Relaxed structures: YScCSe

One point defect at a time was put into YScCSe: Se vacancy; Y interstitial. The perfect cell has 32 atoms. Its lattice was held, and the atoms relaxed.

A neutral Se vacancy in YScCSe (P63mc), 32-atom cell, relaxed in r2SCAN:
{"group": "P3m1", "cell": {"a": 7.284, "c": 12.774}, "sites": [["C", "1b", "1/3", "2/3", 0.3981], ["C", "1b", "1/3", "2/3", 0.8941], ["C", "3d", 0.3327, 0.1664, 0.8942], ["C", "3d", 0.3331, 0.1666, 0.3958], ["Sc", "1a", 0, 0, 0.301], ["Sc", "1c", "2/3", "1/3", 0.8014], ["Sc", "3d", 0.1697, 0.3393, 0.8042], ["Sc", "3d", 0.5008, 0.0015, 0.3007], ["Se", "1c", "2/3", "1/3", 0.1593], ["Se", "3d", 0.0009, 0.5004, 0.6587], ["Se", "3d", 0.1668, 0.3336, 0.159], ["Y", "1a", 0, 0, 0.999], ["Y", "1c", "2/3", "1/3", 0.5], ["Y", "3d", 0.1674, 0.3348, 0.4979], ["Y", "3d", 0.5008, 0.0015, 0.0012]]}

A neutral Se vacancy in YScCSe (P63mc), 32-atom cell, relaxed in PBEsol:
{"group": "P3m1", "cell": {"a": 7.194, "c": 12.668}, "sites": [["C", "1b", "1/3", "2/3", 0.398], ["C", "1b", "1/3", "2/3", 0.8937], ["C", "3d", 0.3323, 0.1661, 0.8936], ["C", "3d", 0.3329, 0.1664, 0.3955], ["Sc", "1a", 0, 0, 0.3006], ["Sc", "1c", "2/3", "1/3", 0.8011], ["Sc", "3d", 0.1702, 0.3403, 0.8048], ["Sc", "3d", 0.5009, 0.0017, 0.3005], ["Se", "1c", "2/3", "1/3", 0.1594], ["Se", "3d", 0.0015, 0.5007, 0.6587], ["Se", "3d", 0.1669, 0.3337, 0.1591], ["Y", "1a", 0, 0, 0.9999], ["Y", "1c", "2/3", "1/3", 0.5005], ["Y", "3d", 0.1676, 0.3353, 0.4977], ["Y", "3d", 0.5008, 0.0016, 0.0017]]}

A neutral Y interstitial in YScCSe (P63mc), 32-atom cell, relaxed in r2SCAN:
{"group": "P3m1", "cell": {"a": 7.284, "c": 12.774}, "sites": [["C", "1b", "1/3", "2/3", 0.404], ["C", "1b", "1/3", "2/3", 0.8938], ["C", "3d", 0.3306, 0.1653, 0.8995], ["C", "3d", 0.3374, 0.1687, 0.3862], ["Sc", "1a", 0, 0, 0.2871], ["Sc", "1c", "2/3", "1/3", 0.8172], ["Sc", "3d", 0.1624, 0.3249, 0.8088], ["Sc", "3d", 0.5008, 0.0016, 0.2975], ["Se", "1a", 0, 0, 0.6578], ["Se", "1c", "2/3", "1/3", 0.1578], ["Se", "3d", 0.1687, 0.3373, 0.158], ["Se", "3d", 0.518, 0.036, 0.6691], ["Y", "1a", 0, 0, 0.0056], ["Y", "1b", "1/3", "2/3", 0.5966], ["Y", "1c", "2/3", "1/3", 0.4902], ["Y", "3d", 0.0022, 0.5011, 0.0032], ["Y", "3d", 0.1485, 0.297, 0.4833]]}

A neutral Y interstitial in YScCSe (P63mc), 32-atom cell, relaxed in PBEsol:
{"group": "P3m1", "cell": {"a": 7.194, "c": 12.668}, "sites": [["C", "1b", "1/3", "2/3", 0.4022], ["C", "1b", "1/3", "2/3", 0.8929], ["C", "3d", 0.3306, 0.1653, 0.8991], ["C", "3d", 0.3352, 0.1676, 0.386], ["Sc", "1a", 0, 0, 0.2874], ["Sc", "1c", "2/3", "1/3", 0.818], ["Sc", "3d", 0.0002, 0.5001, 0.2972], ["Sc", "3d", 0.1629, 0.3258, 0.8079], ["Se", "1a", 0, 0, 0.6582], ["Se", "1c", "2/3", "1/3", 0.1582], ["Se", "3d", 0.1685, 0.337, 0.1579], ["Se", "3d", 0.5196, 0.0391, 0.6695], ["Y", "1a", 0, 0, 0.0053], ["Y", "1b", "1/3", "2/3", 0.5977], ["Y", "1c", "2/3", "1/3", 0.4901], ["Y", "3d", 0.0022, 0.5011, 0.0035], ["Y", "3d", 0.1498, 0.2997, 0.4846]]}
